Relaxed structures from a DFT study of Zr on Ga's site in GaAs (F-43m)

They can include metastable forms and reference structures, such as a clean host or a free molecule. Learned potentials proposed many of the starting structures, and made any amorphous part.

A periodic cell (As27Ga26Zr, charge +1), relaxed in r2SCAN:
54
Lattice="-8.502 0 8.502 0 8.502 8.502 -8.502 8.502 0" pbc="T T T"
Ga -2.846 2.858 0.032
Ga -5.61 5.625 0.018
Ga -5.672 2.854 2.835
Ga -2.84 5.682 2.84
Ga -2.882 0.05 2.878
Ga -0.029 2.866 2.852
Ga -8.489 5.625 2.891
As -4.25 4.261 4.251
As -7.089 7.098 4.255
As -9.917 9.929 4.261
Ga -5.623 0.05 5.62
Ga -0.021 5.625 5.607
Ga -8.476 2.857 5.658
Ga -2.833 2.851 5.666
Ga -11.328 5.68 5.678
Ga -5.665 5.681 5.658
Ga -8.505 8.509 5.674
Ga -2.851 8.503 5.652
Ga -5.677 11.338 5.678
As -7.083 4.274 7.08
As -9.915 7.093 7.088
As -4.262 7.096 7.085
As -12.74 9.929 7.083
As -7.088 9.923 7.088
As -9.915 12.758 7.087
Ga -5.647 2.867 8.466
Ga -2.896 5.624 8.475
Ga -8.503 5.679 8.501
Ga -11.329 8.509 8.498
Ga -5.676 8.508 8.504
Ga -8.503 11.335 8.501
Zr -8.474 16.852 8.529
As -9.922 4.274 9.923
As -12.746 7.097 9.916
As -7.089 7.093 9.915
As -9.916 9.923 9.915
As -4.266 9.932 9.92
As -12.772 12.737 9.928
As -7.09 12.76 9.914
As -15.547 10 9.952
As -10.064 15.474 10.046
Ga -5.678 5.681 11.325
Ga -8.5 8.508 11.328
Ga -11.328 11.337 11.326
Ga -14.142 8.507 11.362
As -9.916 7.097 12.746
As -7.088 9.93 12.742
As -15.575 12.738 12.734
As -12.747 9.947 12.76
As -9.931 12.734 12.777
As -12.753 15.583 12.753
As -15.454 15.474 15.447
As -9.931 9.965 15.582
As -12.728 12.733 15.578

A periodic cell (As27Ga26Zr, charge -1, atomic moments summing to 1.2 μB), relaxed in r2SCAN:
54
Lattice="-8.502 0 8.502 0 8.502 8.502 -8.502 8.502 0" pbc="T T T"
As -7.082 7.082 4.238
As -9.918 9.921 4.236
As -4.25 4.251 4.252
Ga -5.668 5.678 5.669
Ga -8.502 8.502 5.651
Ga -11.343 11.316 5.662
Ga -8.492 14.141 5.668
As -7.08 4.259 7.081
As -9.92 7.092 7.083
As -4.235 7.081 7.084
As -12.768 9.919 7.085
As -7.079 9.909 7.082
As -9.923 12.731 7.08
Zr -8.501 0.013 8.501
Ga -8.503 5.671 8.502
Ga -11.353 8.501 8.501
Ga -5.65 8.5 8.503
Ga -8.501 11.325 8.503
Ga -14.147 11.367 8.517
Ga -11.335 14.143 8.511
Ga -5.663 14.14 8.495
As -9.922 4.259 9.925
As -12.765 7.082 9.923
As -7.083 7.091 9.922
As -9.922 9.909 9.925
As -4.234 9.919 9.921
As -7.078 12.731 9.927
As -12.748 12.762 9.921
As -15.503 10.029 10.002
As -9.97 15.499 9.974
Ga -11.335 5.678 11.337
Ga -11.337 11.34 11.335
Ga -5.661 11.315 11.344
Ga -8.511 14.14 11.341
Ga -14.163 14.177 11.342
Ga -11.329 16.971 11.333
Ga -14.156 8.525 11.35
Ga -8.501 8.5 11.355
Ga -16.988 11.367 11.359
As -9.925 12.762 12.749
As -9.92 7.081 12.77
As -12.754 9.93 12.752
As -7.084 9.92 12.771
As -15.583 12.762 12.757
As -12.753 15.607 12.752
Ga -8.518 11.369 14.146
Ga -11.352 8.525 14.154
Ga -14.17 11.34 14.169
Ga -11.344 14.178 14.163
Ga -14.173 16.971 14.175
As -10.007 10.033 15.498
As -15.53 15.498 15.535
As -12.756 12.761 15.584
Ga -11.359 11.367 16.99

A periodic cell (As27Ga26Zr, atomic moments summing to 0.6 μB), relaxed in r2SCAN:
54
Lattice="-8.502 0 8.502 0 8.502 8.502 -8.502 8.502 0" pbc="T T T"
Ga -5.67 2.845 2.836
Ga -2.867 0.023 2.864
As -7.092 7.094 4.239
As -9.921 9.929 4.249
As -4.251 4.263 4.251
Ga -5.635 0.022 5.639
Ga -2.834 2.846 5.667
Ga -8.496 2.858 5.662
Ga -11.331 5.672 5.671
Ga -5.669 5.689 5.659
Ga -8.506 8.508 5.661
Ga -5.67 11.335 5.671
As -7.079 4.274 7.076
As -9.918 7.093 7.084
As -4.252 7.092 7.087
As -12.752 9.933 7.084
As -7.087 9.919 7.086
As -9.92 12.759 7.088
Ga -11.339 2.856 8.51
Ga -5.661 2.863 8.494
Ga -14.113 5.62 8.498
Ga -2.885 5.63 8.505
Ga -8.502 5.676 8.501
Ga -11.34 8.509 8.496
Ga -5.666 8.509 8.505
Ga -8.503 11.338 8.5
Zr -8.486 16.878 8.511
As -9.925 4.274 9.927
As -12.752 7.092 9.916
As -7.086 7.094 9.919
As -9.918 9.92 9.917
As -4.253 9.932 9.922
As -12.773 12.737 9.926
As -7.084 12.756 9.917
As -15.549 10.015 9.958
As -10.053 15.475 10.035
Ga -8.512 2.865 11.348
Ga -11.337 5.688 11.344
Ga -5.674 5.674 11.332
Ga -14.16 8.52 11.34
Ga -8.5 8.509 11.341
Ga -11.336 11.336 11.331
Ga -8.51 14.133 11.372
As -15.58 12.74 12.743
As -9.912 7.094 12.764
As -12.751 9.93 12.754
As -7.083 9.928 12.756
As -9.926 12.735 12.767
As -12.752 15.588 12.754
Ga -16.999 14.136 14.136
Ga -11.344 8.52 14.167
As -15.446 15.467 15.472
As -9.948 9.998 15.56
As -12.727 12.729 15.579

A periodic cell (As64Ga63Zr, charge +1), relaxed in r2SCAN:
128
Lattice="-11.336 0 11.336 0 11.336 11.336 -11.336 11.336 0" pbc="T T T"
Ga -2.866 2.865 0.021
Ga -5.662 5.658 0.013
Ga -8.449 8.448 0.019
Ga -5.676 2.84 2.843
Ga -8.496 5.663 2.841
Ga -2.841 5.674 2.84
Ga -5.662 8.494 2.839
Ga -2.888 0.025 2.885
Ga -0.021 2.871 2.87
Ga -11.32 8.449 2.887
Ga -8.465 11.322 2.872
As -4.253 4.254 4.252
As -7.085 7.085 4.252
As -9.919 9.919 4.261
As -12.754 12.754 4.263
Ga -5.668 0.005 5.668
Ga -8.494 2.84 5.662
Ga -2.844 2.84 5.673
Ga -11.324 5.658 5.674
Ga -5.669 5.669 5.667
Ga -0.012 5.659 5.664
Ga -14.169 8.501 5.681
Ga -8.498 8.494 5.673
Ga -2.84 8.493 5.661
Ga -11.338 11.334 5.681
Ga -5.666 11.318 5.67
Ga -8.506 14.165 5.674
As -7.085 4.254 7.083
As -9.921 7.085 7.087
As -4.253 7.085 7.082
As -12.753 9.919 7.091
As -7.089 9.915 7.088
As -15.589 12.752 7.083
As -9.92 12.752 7.089
As -12.758 15.583 7.085
Ga -8.451 0.024 8.449
Ga -0.021 8.448 8.447
Ga -5.663 2.84 8.492
Ga -11.318 2.864 8.472
Ga -14.165 5.668 8.508
Ga -8.497 5.674 8.495
Ga -2.843 5.661 8.493
Ga -16.991 8.5 8.504
Ga -11.334 8.502 8.505
Ga -5.676 8.493 8.496
Ga -14.17 11.339 8.502
Ga -8.505 11.332 8.504
Ga -2.866 11.319 8.471
Ga -11.341 14.167 8.502
Ga -5.672 14.163 8.507
Ga -8.503 16.989 8.503
As -9.919 4.262 9.917
As -12.753 7.087 9.92
As -7.088 7.084 9.92
As -15.581 9.919 9.919
As -9.921 9.92 9.92
As -4.265 9.918 9.916
As -18.408 12.754 9.917
As -12.754 12.752 9.918
As -7.09 12.752 9.919
As -15.587 15.583 9.914
As -9.92 15.579 9.918
As -12.754 18.405 9.917
Ga -8.466 2.871 11.313
Ga -11.337 5.678 11.336
Ga -5.672 5.659 11.323
Ga -2.89 8.447 11.313
Ga -14.168 8.502 11.338
Ga -8.505 8.502 11.333
Ga -16.991 11.334 11.334
Ga -11.337 11.336 11.336
Ga -5.682 11.334 11.337
Ga -14.17 14.167 11.331
Ga -8.503 14.166 11.34
Ga -11.337 16.986 11.335
Zr -11.321 22.582 11.35
As -12.755 4.262 12.755
As -15.585 7.085 12.752
As -9.92 7.088 12.752
As -18.41 9.919 12.754
As -12.752 9.92 12.752
As -7.091 9.919 12.753
As -21.198 12.82 12.808
As -15.583 12.752 12.752
As -9.919 12.752 12.753
As -4.266 12.755 12.754
As -18.41 15.595 12.758
As -12.754 15.579 12.753
As -7.087 15.584 12.757
As -15.61 18.396 12.762
As -9.921 18.407 12.753
As -12.865 21.153 12.857
Ga -8.507 5.67 14.165
Ga -11.339 8.502 14.167
Ga -5.682 8.501 14.167
Ga -14.168 11.332 14.167
Ga -8.503 11.339 14.169
Ga -16.998 14.165 14.166
Ga -11.333 14.166 14.169
Ga -14.17 16.989 14.169
As -12.752 7.084 15.585
As -15.584 9.915 15.583
As -9.92 9.919 15.581
As -18.406 12.757 15.602
As -12.753 12.752 15.583
As -7.084 12.751 15.589
As -21.25 15.595 15.598
As -15.588 15.581 15.591
As -9.916 15.583 15.586
As -18.423 18.413 15.585
As -12.763 18.396 15.61
As -15.605 21.242 15.605
Ga -8.505 8.5 16.991
Ga -11.336 11.333 16.991
Ga -14.166 14.163 17.001
Ga -17.004 17 17.004
As -12.755 9.918 18.409
As -15.597 12.755 18.412
As -9.92 12.755 18.408
As -18.418 15.581 18.42
As -12.757 15.592 18.414
As -21.246 18.396 18.399
As -15.584 18.413 18.424
As -18.403 21.242 18.403
As -21.149 21.152 21.145
As -12.795 12.8 21.216
As -18.398 18.395 21.246
As -15.595 15.592 21.252

A periodic cell (As64Ga63Zr, atomic moments summing to 0.6 μB), relaxed in r2SCAN:
128
Lattice="-11.336 0 11.336 0 11.336 11.336 -11.336 11.336 0" pbc="T T T"
Ga -5.66 5.658 0.005
Ga -5.668 2.833 2.839
Ga -8.498 5.663 2.837
Ga -2.835 5.675 2.838
Ga -5.667 8.501 2.834
Ga -2.869 0.007 2.865
As -9.924 9.917 4.245
As -12.751 12.756 4.248
As -4.251 4.254 4.252
As -7.085 7.086 4.251
Ga -8.499 2.832 5.67
Ga -2.836 2.833 5.666
Ga -11.333 5.659 5.672
Ga -5.668 5.67 5.668
Ga -14.166 8.497 5.672
Ga -8.505 8.503 5.664
Ga -2.83 8.503 5.672
Ga -11.338 11.335 5.664
Ga -5.667 11.331 5.668
Ga -8.505 14.165 5.666
Ga -11.337 16.998 5.666
As -7.085 4.254 7.085
As -9.92 7.086 7.081
As -4.251 7.087 7.085
As -12.752 9.92 7.084
As -7.086 9.917 7.083
As -15.59 12.751 7.08
As -9.921 12.75 7.084
As -12.756 15.585 7.081
Ga -8.466 0.007 8.471
Ga -5.667 2.834 8.498
Ga -11.339 2.868 8.48
Ga -14.168 5.67 8.504
Ga -8.501 5.675 8.498
Ga -2.838 5.663 8.499
Ga -16.995 8.496 8.505
Ga -11.336 8.501 8.5
Ga -5.669 8.502 8.502
Ga -14.172 11.336 8.498
Ga -8.501 11.335 8.5
Ga -2.851 11.335 8.487
Ga -11.339 14.168 8.498
Ga -5.666 14.166 8.507
Ga -8.498 16.986 8.501
Ga -11.328 19.79 8.468
As -9.913 4.261 9.915
As -12.75 7.086 9.921
As -7.083 7.085 9.919
As -15.585 9.92 9.92
As -9.919 9.919 9.919
As -4.252 9.915 9.921
As -7.085 12.75 9.922
As -18.419 12.758 9.921
As -12.754 12.752 9.917
As -15.59 15.585 9.916
As -9.92 15.579 9.92
As -12.757 18.41 9.918
Ga -14.197 2.87 11.332
Ga -8.472 2.873 11.341
Ga -11.335 5.668 11.336
Ga -5.673 5.661 11.332
Ga -14.17 8.5 11.336
Ga -8.501 8.5 11.335
Ga -17.005 11.335 11.334
Ga -11.336 11.336 11.336
Ga -5.666 11.334 11.338
Ga -14.173 14.169 11.333
Ga -8.499 14.168 11.339
Ga -11.336 16.997 11.335
Ga -14.216 19.786 11.343
Ga -8.452 19.782 11.328
Zr -11.33 22.607 11.34
As -18.419 9.914 12.75
As -12.758 4.261 12.758
As -15.588 7.084 12.753
As -9.921 7.087 12.752
As -12.752 9.919 12.753
As -7.086 9.92 12.752
As -15.586 12.75 12.75
As -21.192 12.84 12.811
As -9.917 12.752 12.755
As -4.252 12.758 12.752
As -18.405 15.606 12.757
As -12.751 15.579 12.752
As -7.081 15.584 12.756
As -15.614 18.387 12.76
As -9.915 18.409 12.754
As -12.859 21.147 12.849
Ga -11.332 2.871 14.195
Ga -8.503 5.672 14.168
Ga -11.336 8.501 14.172
Ga -5.675 8.497 14.167
Ga -19.818 11.335 14.186
Ga -14.17 11.335 14.172
Ga -8.499 11.336 14.174
Ga -17.004 14.166 14.165
Ga -11.333 14.168 14.173
Ga -14.173 16.987 14.17
Ga -11.343 19.789 14.205
As -12.75 7.085 15.592
As -15.585 9.916 15.588
As -9.92 9.921 15.588
As -12.75 12.75 15.589
As -18.411 12.752 15.594
As -7.081 12.75 15.593
As -21.25 15.604 15.601
As -15.589 15.576 15.59
As -9.915 15.584 15.591
As -18.421 18.417 15.588
As -12.76 18.388 15.607
As -15.601 21.245 15.599
Ga -8.504 8.497 17
Ga -11.334 11.334 17.009
Ga -14.166 14.165 17.007
Ga -17.003 16.998 17.004
Ga -17.003 22.665 17.005
As -12.747 9.916 18.427
As -15.594 12.752 18.415
As -9.92 12.756 18.425
As -18.417 15.575 18.418
As -12.756 15.601 18.41
As -21.246 18.39 18.402
As -15.585 18.416 18.42
As -18.406 21.245 18.41
As -12.812 12.834 21.201
As -18.391 18.383 21.247
As -21.146 21.145 21.16
As -15.6 15.603 21.252

A periodic cell (As64Ga63Zr, charge +1), relaxed in r2SCAN:
128
Lattice="-11.336 0 11.336 0 11.336 11.336 -11.336 11.336 0" pbc="T T T"
Ga -2.869 2.863 0.029
Ga -5.656 5.655 0.009
Ga -8.455 8.449 0.015
Ga -5.676 2.839 2.839
Ga -8.498 5.661 2.839
Ga -2.84 5.674 2.84
Ga -5.663 8.497 2.839
Ga -2.88 0.011 2.879
Ga -0.026 2.866 2.872
Ga -11.321 8.449 2.881
Ga -8.461 11.308 2.874
As -4.253 4.251 4.251
As -7.086 7.083 4.251
As -9.923 9.913 4.261
As -12.76 12.749 4.261
Ga -5.669 0.009 5.667
Ga -8.498 2.839 5.661
Ga -2.84 2.839 5.674
Ga -11.328 5.655 5.681
Ga -5.669 5.668 5.668
Ga -0.01 5.658 5.657
Ga -14.168 8.499 5.676
Ga -8.498 8.497 5.672
Ga -2.841 8.497 5.663
Ga -11.34 11.334 5.677
Ga -5.665 11.326 5.671
Ga -8.503 14.164 5.676
As -7.085 4.25 7.084
As -9.919 7.086 7.086
As -4.252 7.083 7.084
As -12.755 9.917 7.087
As -7.088 9.92 7.085
As -9.921 12.75 7.086
As -15.585 12.751 7.087
As -12.751 15.584 7.085
Ga -8.457 0.011 8.457
Ga -5.662 2.839 8.496
Ga -11.307 2.863 8.468
Ga -14.168 5.672 8.505
Ga -8.498 5.673 8.496
Ga -2.84 5.659 8.495
Ga -0.016 8.448 8.455
Ga -16.997 8.499 8.505
Ga -11.336 8.502 8.503
Ga -5.675 8.497 8.495
Ga -14.168 11.337 8.504
Ga -8.505 11.334 8.504
Ga -2.871 11.304 8.466
Ga -11.338 14.166 8.504
Ga -5.675 14.163 8.504
Ga -8.503 16.992 8.504
As -9.916 4.261 9.919
As -12.753 7.087 9.919
As -7.087 7.085 9.918
As -15.585 9.917 9.918
As -9.919 9.917 9.918
As -4.263 9.91 9.923
As -18.41 12.749 9.911
As -7.088 12.75 9.921
As -12.751 12.75 9.921
As -15.587 15.584 9.92
As -9.921 15.583 9.92
As -12.756 18.408 9.916
Ga -8.464 2.865 11.311
Ga -11.336 5.677 11.336
Ga -5.679 5.658 11.327
Ga -2.881 8.449 11.321
Ga -14.169 8.502 11.337
Ga -8.504 8.502 11.334
Ga -16.996 11.334 11.333
Ga -11.336 11.332 11.336
Ga -5.678 11.332 11.339
Ga -14.169 14.166 11.334
Ga -8.505 14.167 11.337
Ga -11.337 16.994 11.335
Zr -11.335 22.662 11.338
As -18.41 9.912 12.749
As -12.754 4.261 12.756
As -15.586 7.086 12.753
As -9.919 7.087 12.753
As -12.754 9.917 12.753
As -7.088 9.916 12.754
As -15.586 12.75 12.751
As -4.264 12.748 12.761
As -21.178 12.826 12.831
As -9.921 12.751 12.751
As -18.415 15.589 12.762
As -12.753 15.583 12.751
As -7.087 15.585 12.751
As -15.609 18.393 12.759
As -9.918 18.408 12.754
As -12.836 21.168 12.836
Ga -8.504 5.673 14.168
Ga -11.338 8.502 14.168
Ga -5.676 8.499 14.167
Ga -14.169 11.334 14.168
Ga -8.505 11.337 14.168
Ga -16.997 14.163 14.169
Ga -11.336 14.167 14.168
Ga -14.169 16.992 14.169
As -12.754 7.086 15.585
As -15.586 9.919 15.585
As -9.918 9.916 15.584
As -12.751 12.75 15.585
As -18.408 12.755 15.6
As -7.089 12.752 15.585
As -21.246 15.589 15.593
As -15.588 15.584 15.588
As -9.922 15.585 15.586
As -18.42 18.417 15.587
As -12.759 18.393 15.611
As -15.606 21.242 15.606
Ga -8.505 8.499 16.996
Ga -11.334 11.332 16.994
Ga -14.169 14.164 16.997
Ga -17.004 17 17.004
As -12.749 9.91 18.41
As -9.911 12.747 18.41
As -15.594 12.756 18.414
As -18.42 15.584 18.421
As -12.762 15.585 18.419
As -21.249 18.393 18.398
As -15.588 18.417 18.421
As -18.402 21.242 18.402
As -12.827 12.822 21.181
As -15.589 15.585 21.247
As -18.397 18.392 21.25
As -21.174 21.168 21.172

A periodic cell (As64Ga63Zr, charge -1, atomic moments summing to 1.2 μB), relaxed in r2SCAN:
128
Lattice="-11.336 0 11.336 0 11.336 11.336 -11.336 11.336 0" pbc="T T T"
Ga -5.672 5.671 0.007
Ga -5.672 8.505 2.831
As -4.249 4.251 4.25
As -9.917 9.918 4.248
As -12.749 12.75 4.248
As -7.086 7.084 4.25
Ga -5.668 0.003 5.669
Ga -11.33 5.67 5.665
Ga -5.668 5.667 5.669
Ga -0.006 5.67 5.673
Ga -8.506 8.505 5.664
Ga -2.83 8.505 5.674
Ga -11.334 11.334 5.664
Ga -5.669 11.33 5.668
Ga -14.165 14.164 5.662
As -7.086 4.251 7.087
As -9.915 7.086 7.087
As -4.249 7.083 7.086
As -12.753 9.917 7.084
As -7.086 9.914 7.087
As -15.584 12.755 7.088
As -9.916 12.752 7.083
As -12.756 15.582 7.087
Ga -8.508 5.663 8.509
Ga -11.336 8.501 8.502
Ga -5.662 8.505 8.507
Ga -14.17 11.334 8.503
Ga -8.5 11.336 8.501
Ga -17.011 14.164 8.507
Ga -11.334 14.168 8.501
Ga -14.166 17.005 8.507
Ga -8.5 17 8.502
As -9.922 4.247 9.922
As -12.754 7.084 9.918
As -7.086 7.086 9.915
As -15.588 9.917 9.92
As -9.918 9.919 9.918
As -4.246 9.919 9.919
As -18.424 12.75 9.923
As -12.752 12.753 9.919
As -7.082 12.752 9.917
As -15.585 15.582 9.915
As -9.917 15.584 9.919
As -12.751 18.418 9.921
Zr -11.333 0.01 11.331
Ga -11.336 5.666 11.337
Ga -5.664 5.67 11.331
Ga -14.171 8.5 11.337
Ga -8.501 8.501 11.337
Ga -17.009 11.334 11.339
Ga -11.336 11.335 11.337
Ga -5.662 11.334 11.336
Ga -14.172 14.168 11.338
Ga -8.499 14.168 11.336
Ga -11.336 17.003 11.338
Ga -19.814 14.195 11.356
Ga -14.19 19.814 11.352
As -12.75 4.247 12.75
As -15.585 7.086 12.757
As -9.917 7.084 12.755
As -18.424 9.917 12.755
As -12.754 9.918 12.754
As -7.083 9.917 12.753
As -21.175 12.835 12.836
As -15.589 12.752 12.756
As -9.919 12.753 12.753
As -4.246 12.751 12.75
As -18.398 15.608 12.752
As -12.753 15.583 12.755
As -7.086 15.582 12.757
As -15.602 18.402 12.754
As -9.919 18.418 12.754
As -12.831 21.178 12.831
Ga -14.163 5.663 14.164
Ga -11.336 8.501 14.172
Ga -14.172 11.335 14.174
Ga -8.502 11.334 14.171
Ga -19.815 11.352 14.194
Ga -22.654 14.196 14.197
Ga -17.005 14.17 14.173
Ga -11.337 14.168 14.174
Ga -5.661 14.163 14.166
Ga -19.837 17.003 14.173
Ga -14.171 17 14.172
Ga -8.505 17.004 14.168
Ga -17.004 19.835 14.172
Ga -11.351 19.814 14.19
Ga -14.194 22.652 14.196
As -12.756 7.086 15.586
As -15.586 9.914 15.587
As -9.919 9.917 15.589
As -18.402 12.75 15.607
As -12.755 12.752 15.59
As -7.087 12.755 15.586
As -21.256 15.609 15.611
As -15.587 15.585 15.588
As -9.915 15.582 15.587
As -18.42 18.419 15.588
As -12.753 18.403 15.602
As -15.607 21.251 15.608
Ga -11.338 11.334 17.011
Ga -19.836 14.171 17.004
Ga -14.172 14.171 17.006
Ga -8.507 14.163 17.012
Ga -17.004 17.002 17.005
Ga -19.837 19.834 17.005
Ga -14.171 19.834 17.006
As -12.754 9.918 18.425
As -15.608 12.75 18.401
As -9.922 12.751 18.426
As -18.42 15.585 18.422
As -12.751 15.609 18.398
As -21.254 18.402 18.407
As -15.587 18.418 18.422
As -18.4 21.251 18.402
Ga -14.194 11.353 19.815
Ga -17.003 14.171 19.837
Ga -11.355 14.195 19.815
Ga -14.172 17.002 19.838
Ga -22.657 19.813 19.818
Ga -17.004 19.834 19.838
Ga -19.813 22.652 19.814
As -12.836 12.834 21.176
As -21.172 21.173 21.174
As -15.611 15.61 21.257
As -18.406 18.402 21.255
Ga -14.196 14.196 22.654
Ga -19.817 19.813 22.659

A periodic cell (As64Ga63Zr, atomic moments summing to 0.6 μB), relaxed in r2SCAN:
128
Lattice="-11.336 0 11.336 0 11.336 11.336 -11.336 11.336 0" pbc="T T T"
Ga -5.659 5.659 0.01
Zr -11.331 11.331 0.001
Ga -5.667 2.831 2.836
Ga -2.835 5.673 2.838
Ga -5.667 8.504 2.836
Ga -8.477 11.323 2.854
As -7.085 7.085 4.25
As -9.928 9.915 4.245
As -12.753 12.749 4.248
As -4.251 4.25 4.252
Ga -5.667 0.003 5.668
Ga -8.502 2.83 5.672
Ga -2.833 2.831 5.665
Ga -11.328 5.66 5.675
Ga -5.668 5.669 5.668
Ga -0.007 5.66 5.662
Ga -8.504 8.506 5.662
Ga -2.831 8.506 5.674
Ga -11.339 11.333 5.666
Ga -5.667 11.328 5.669
Ga -8.502 14.165 5.666
As -7.084 4.25 7.084
As -9.916 7.09 7.083
As -4.25 7.085 7.086
As -12.756 9.915 7.082
As -7.088 9.918 7.084
As -9.92 12.75 7.081
As -15.584 12.753 7.085
As -12.754 15.581 7.084
Ga -5.668 2.832 8.501
Ga -11.334 2.861 8.48
Ga -14.171 5.673 8.501
Ga -8.5 5.673 8.498
Ga -11.336 8.503 8.5
Ga -5.668 8.505 8.5
Ga -19.809 11.333 8.479
Ga -14.17 11.334 8.501
Ga -8.502 11.336 8.501
Ga -2.857 11.324 8.484
Ga -11.336 14.166 8.501
Ga -5.668 14.166 8.504
Ga -14.17 17 8.5
Ga -8.497 16.99 8.5
Ga -11.327 19.793 8.473
As -9.916 4.262 9.916
As -12.755 7.088 9.917
As -7.085 7.089 9.915
As -15.588 9.915 9.916
As -9.918 9.918 9.917
As -4.253 9.912 9.926
As -18.419 12.752 9.919
As -12.753 12.75 9.918
As -7.083 12.75 9.92
As -15.586 15.582 9.916
As -9.917 15.582 9.918
As -12.755 18.41 9.919
Ga -14.199 2.867 11.336
Ga -8.471 2.87 11.336
Ga -11.336 5.674 11.336
Ga -5.675 5.661 11.327
Ga -14.171 8.503 11.337
Ga -8.501 8.503 11.335
Ga -17.003 11.333 11.333
Ga -11.336 11.334 11.336
Ga -5.669 11.333 11.339
Ga -14.17 14.167 11.335
Ga -8.501 14.166 11.337
Ga -11.335 16.997 11.336
Ga -14.21 19.789 11.345
Ga -8.46 19.787 11.326
As -18.418 9.91 12.746
As -12.755 4.262 12.756
As -15.586 7.088 12.757
As -9.917 7.088 12.755
As -12.753 9.918 12.755
As -7.084 9.915 12.756
As -9.919 12.75 12.754
As -21.171 12.841 12.827
As -15.588 12.75 12.752
As -4.252 12.751 12.754
As -18.406 15.601 12.758
As -12.753 15.582 12.753
As -7.085 15.581 12.756
As -15.613 18.386 12.757
As -9.914 18.41 12.753
As -12.84 21.156 12.829
Ga -11.338 2.864 14.194
Ga -8.5 5.674 14.171
Ga -11.336 8.503 14.172
Ga -14.169 11.336 14.171
Ga -8.501 11.334 14.171
Ga -2.862 11.334 14.195
Ga -17.002 14.166 14.169
Ga -11.335 14.166 14.171
Ga -14.173 16.991 14.172
Ga -8.501 16.998 14.172
Ga -17.005 19.832 14.169
Ga -11.343 19.793 14.198
As -12.755 7.09 15.589
As -15.583 9.918 15.588
As -9.915 9.915 15.59
As -18.41 12.748 15.595
As -12.751 12.75 15.59
As -7.087 12.753 15.587
As -21.251 15.598 15.596
As -15.588 15.578 15.591
As -9.917 15.58 15.589
As -18.419 18.422 15.591
As -12.754 18.389 15.606
As -15.602 21.251 15.6
Ga -11.332 11.333 17.006
Ga -14.168 14.165 17.007
Ga -17.003 17 17.004
Ga -19.839 19.834 17.007
Ga -14.168 19.833 17.001
As -12.743 9.915 18.427
As -15.595 12.748 18.414
As -9.917 12.748 18.425
As -18.418 15.578 18.417
As -12.755 15.597 18.413
As -21.251 18.389 18.401
As -15.587 18.421 18.418
As -18.404 21.25 18.409
Ga -17.002 19.831 19.839
As -12.832 12.836 21.186
As -21.166 21.154 21.178
As -15.599 15.601 21.251
As -18.392 18.385 21.252

A periodic cell (As27Ga26Zr, charge +1), relaxed in HSE06:
54
Lattice="-8.502 0 8.502 0 8.502 8.502 -8.502 8.502 0" pbc="T T T"
Ga -2.844 2.854 0.03
Ga -5.615 5.628 0.022
Ga -5.67 2.852 2.835
Ga -2.88 0.051 2.876
Ga -0.029 2.864 2.85
Ga -8.485 5.628 2.886
As -4.252 4.262 4.25
As -7.087 7.1 4.253
As -9.916 9.929 4.262
Ga -5.625 0.051 5.622
Ga -0.026 5.628 5.614
Ga -2.835 2.85 5.664
Ga -8.478 2.853 5.661
Ga -11.327 5.679 5.678
Ga -5.667 5.679 5.66
Ga -8.504 8.508 5.674
Ga -5.676 11.335 5.677
As -7.085 4.273 7.082
As -9.916 7.094 7.088
As -4.259 7.098 7.082
As -12.738 9.929 7.085
As -7.088 9.923 7.087
As -9.915 12.754 7.087
Ga -5.649 2.865 8.467
Ga -2.889 5.628 8.471
Ga -8.502 5.681 8.502
Ga -11.329 8.508 8.5
Ga -5.676 8.507 8.502
Ga -8.503 11.333 8.501
Zr -8.474 16.849 8.529
As -9.92 4.273 9.921
As -12.748 7.099 9.919
As -7.088 7.094 9.916
As -9.916 9.923 9.916
As -4.267 9.931 9.918
As -15.557 9.992 9.942
As -12.768 12.741 9.926
As -7.092 12.758 9.914
As -10.054 15.485 10.037
Ga -11.341 5.679 11.34
Ga -5.678 5.679 11.325
Ga -8.502 8.507 11.328
Ga -11.328 11.335 11.327
Ga -14.148 8.509 11.357
As -9.92 7.099 12.748
As -7.089 9.931 12.74
As -15.578 12.741 12.738
As -12.747 9.941 12.759
As -9.928 12.737 12.774
As -12.752 15.583 12.753
Ga -11.347 8.507 14.16
As -15.463 15.485 15.456
As -9.922 9.958 15.591
As -12.732 12.736 15.58

A periodic cell (As27Ga26Zr, charge -1, net moment 2 μB), relaxed in HSE06:
54
Lattice="-8.502 0 8.502 0 8.502 8.502 -8.502 8.502 0" pbc="T T T"
As -7.088 7.085 4.239
As -9.921 9.917 4.238
As -4.25 4.249 4.252
Ga -5.667 5.68 5.668
Ga -8.505 8.503 5.656
Ga -11.335 11.322 5.668
Ga -8.484 14.148 5.669
As -7.08 4.26 7.081
As -9.922 7.087 7.082
As -4.237 7.084 7.09
As -12.765 9.918 7.082
As -7.081 9.914 7.083
As -9.919 12.745 7.085
Zr -8.503 0.025 8.498
Ga -8.502 5.67 8.502
Ga -11.348 8.503 8.499
Ga -5.654 8.502 8.505
Ga -8.501 11.332 8.503
Ga -14.159 11.35 8.514
Ga -11.334 14.15 8.519
Ga -5.665 14.146 8.486
As -9.922 4.26 9.925
As -12.764 7.084 9.916
As -7.081 7.088 9.923
As -9.921 9.914 9.923
As -4.236 9.917 9.924
As -7.082 12.745 9.922
As -12.758 12.755 9.912
As -15.516 10.006 9.991
As -9.953 15.516 9.958
Ga -11.336 5.68 11.337
Ga -14.158 8.523 11.348
Ga -8.499 8.503 11.349
Ga -11.337 11.344 11.336
Ga -5.667 11.321 11.337
Ga -16.991 11.351 11.347
Ga -8.519 14.146 11.34
Ga -14.161 14.175 11.344
Ga -11.322 16.97 11.325
As -15.592 12.756 12.747
As -9.913 7.084 12.767
As -12.753 9.929 12.753
As -7.081 9.917 12.768
As -9.916 12.754 12.761
As -12.753 15.62 12.753
Ga -11.349 8.523 14.157
Ga -14.17 11.344 14.169
Ga -8.514 11.353 14.158
Ga -11.346 14.176 14.161
Ga -14.18 16.97 14.183
As -9.996 10.011 15.509
As -12.745 12.753 15.592
As -15.547 15.515 15.551
Ga -11.347 11.352 16.993
